Relaxed structures: Mg3Zn4O7

One point defect at a time was put into Mg3Zn4O7: Mg vacancy (site 2 of 3); Zn vacancy (site 1 of 4). The perfect cell has 42 atoms. Its lattice was held, and the atoms relaxed.

Mg3Zn4O7 (R3m), relaxed in PBEsol (VASP):
{"group": "R3m", "cell": {"a": 3.231, "c": 55.117}, "sites": [["Mg", "3a", 0, 0, 0.1432], ["Mg", "3a", 0, 0, 0.2861], ["Mg", "3a", 0, 0, 0.5716], ["O", "3a", 0, 0, 0.1074], ["O", "3a", 0, 0, 0.2502], ["O", "3a", 0, 0, 0.3928], ["O", "3a", 0, 0, 0.5358], ["O", "3a", 0, 0, 0.6785], ["O", "3a", 0, 0, 0.821], ["O", "3a", 0, 0, 0.964], ["Zn", "3a", 0, 0, 0.4286], ["Zn", "3a", 0, 0, 0.7143], ["Zn", "3a", 0, 0, 0.8568], ["Zn", "3a", 0, 0, 0.9998]]}

A neutral Mg vacancy (site 2 of 3) in Mg3Zn4O7 (R3m), 42-atom cell, spin-polarized, relaxed in PBEsol (VASP):
41
Lattice="-4.8469 2.7983 0 4.8469 2.7983 0 -1.6156 -0.9328 -18.3725" pbc="T T T"
O -3.219 1.859 -16.446
O -0.011 1.859 -16.446
O 3.231 1.879 -16.446
Mg -4.841 2.795 -15.793
Mg -1.615 2.805 -15.793
Mg 1.61 2.795 -15.793
O -4.579 2.644 -13.879
O 1.348 2.644 -13.879
O -1.615 3.108 -13.879
Mg -3.23 3.731 -13.037
Mg 0 3.732 -13.037
O 1.615 0.933 -11.069
O 0 3.731 -11.069
O -1.616 0.933 -10.974
Zn -3.215 1.855 -10.448
Zn -0.017 1.856 -10.449
Zn 3.231 1.885 -10.448
O -3.238 1.869 -8.463
O 0.006 1.869 -8.464
O -1.616 4.656 -8.463
Mg -0.004 0.002 -7.885
Mg -1.616 2.794 -7.885
Mg 1.619 2.8 -7.885
O -0.001 0.001 -5.904
O -1.615 2.797 -5.904
O 1.616 2.799 -5.904
Zn -1.616 0.932 -5.259
Zn 1.616 0.933 -5.262
Zn 0 3.731 -5.262
O -1.617 0.932 -3.29
O -3.231 3.73 -3.292
O 0 3.732 -3.292
Zn 0 1.866 -2.651
Zn -3.232 1.866 -2.645
Zn 3.231 1.865 -2.645
O -3.231 1.866 -0.688
O 0 1.866 -0.695
O 3.231 1.866 -0.688
Zn 0 0.003 -0.013
Zn -1.613 2.797 -0.013
Zn 1.613 2.797 -0.013

A neutral Zn vacancy (site 1 of 4) in Mg3Zn4O7 (R3m), 42-atom cell, spin-polarized, relaxed in PBEsol (VASP):
41
Lattice="-4.8469 2.7983 0 4.8469 2.7983 0 -1.6156 -0.9328 -18.3725" pbc="T T T"
Zn -3.232 1.865 -18.321
Zn 0 1.865 -18.321
O -3.231 1.866 -16.386
O 0 1.866 -16.386
O 3.232 1.866 -16.148
Mg 0.006 0.003 -15.761
Mg -1.615 2.793 -15.761
Mg 1.611 2.802 -15.761
O 0.016 0.009 -13.763
O -1.615 2.781 -13.763
O 1.6 2.808 -13.763
Mg -1.615 0.921 -13.136
Mg 1.627 0.939 -13.136
Mg -0.01 3.738 -13.136
O -1.615 0.93 -11.15
O 1.618 0.934 -11.15
O -0.002 3.733 -11.15
Zn -3.231 1.866 -10.491
Zn 0 1.866 -10.491
Zn 3.231 1.865 -10.483
O -3.231 1.865 -8.515
O 0 1.866 -8.515
O 3.231 1.865 -8.51
Mg 0.001 0 -7.914
Mg -1.616 2.797 -7.91
Mg 1.615 2.799 -7.91
O 0 0 -5.934
O -1.616 2.798 -5.928
O 1.615 2.798 -5.928
Zn -1.614 0.932 -5.269
Zn 1.614 0.932 -5.269
Zn 0 3.733 -5.269
O -1.606 0.927 -3.301
O 1.605 0.927 -3.302
O 0 3.742 -3.301
Zn -3.241 1.871 -2.613
Zn -0.001 1.854 -2.613
Zn 3.24 1.871 -2.613
O -3.013 1.739 -0.723
O 3.012 1.739 -0.723
O 0 2.117 -0.723
